Hexagonal Ti6CoNi from first principles

Ti6CoNi was derived from Mn3Co (P-6m2) by making a 1 + 1 superlattice of Co and Ni (0001) planes, then replacing Mn by Cu, then replacing Cu by Ti.

How was it computed?
The geometry is from r2SCAN (VASP, 500 eV cutoff) under symmetry constraints. Single-point runs followed with all-electron LDA (VWN) (FLEUR). Values from PBEsol (VASP) and the machine-learned potential MACE-MPA-0 follow a separate relaxation.

Computing times, on virtual CPUs of a shared Intel Xeon server
Method | k-points | One run
r2SCAN (VASP) | 15×15×2 | not given
PBEsol (VASP) | 15×15×2 | not given
LDA (VWN) (FLEUR) | 15×15×2 | 6.3 min on 6 CPUs
SCAN (GPAW) | 15×15×2 | not given
MACE-MPA-0 | n/a | under 1 s on 1 CPU
One run is the wall time to compute the 8-atom cell from scratch, at fixed geometry with those k-points, plus any analysis of its bands, orbitals and charges, which differs between methods.

The properties listed below are for a state with no moment on Co or Ni. Optical values are for the mean permittivity over polarisations, from direct transitions, broadened by 0.1 eV or more, and lack excitons, local fields and phonons. They have a k-mesh of their own (22×22×4), which can leave them a few per cent off. Free electrons have Gaussian fillings of 0.2 eV here, and an assumed damping of 0.1 eV. In tests on known metals, the reflectance of orange or red light was typically 5 points off, but up to 30 in coloured ones such as copper and gold. In tests on known crystals, the index and extinction at 193 nm were typically 0.1 off, and at times 0.6. The density of states is a broadened average over interpolated bands, and can be 20% or more from the value at the Fermi level itself.

Where are the atoms?
The crystal is hexagonal (P-6m2). Its primitive cell in extended XYZ format, in Å:
8
Lattice="2.9276 0 0 -1.4638 2.5354 0 0 0 16.7241" pbc="T T T"
Ti 0 0 16.704
Ti 0 0 8.382
Ti 0 1.69 2.254
Ti 0 1.69 10.745
Ti 0 1.69 6.108
Ti 0 1.69 14.341
Ni 0 0 4.181
Co 0 0 12.543

What does the calculation predict?
Property | r2SCAN | PBEsol | MACE-MPA-0 | LDA (VWN)
Formation energy (eV/atom) | 0.039 | −0.017 | −0.027 | n/a
Volume per atom (Å³) | 15.52 | 14.95 | 15.48 | n/a
Reflectance at 589 nm (%) | 52.6 | 57.0 | n/a | n/a
Refractive index at 589 nm | 3.72 | 3.81 | n/a | n/a
Extinction coefficient at 193 nm | 1.95 | 1.99 | n/a | n/a
Density of states at E_F (states/eV per atom) | 1.35 | 1.41 | n/a | 1.46

It has no band gap in r2SCAN, and the states at the Fermi level are mainly Ti d.

What is known of its stability?
At 0 K, MACE-MPA-0 finds it unstable against strain. In r2SCAN it is unstable against its elements.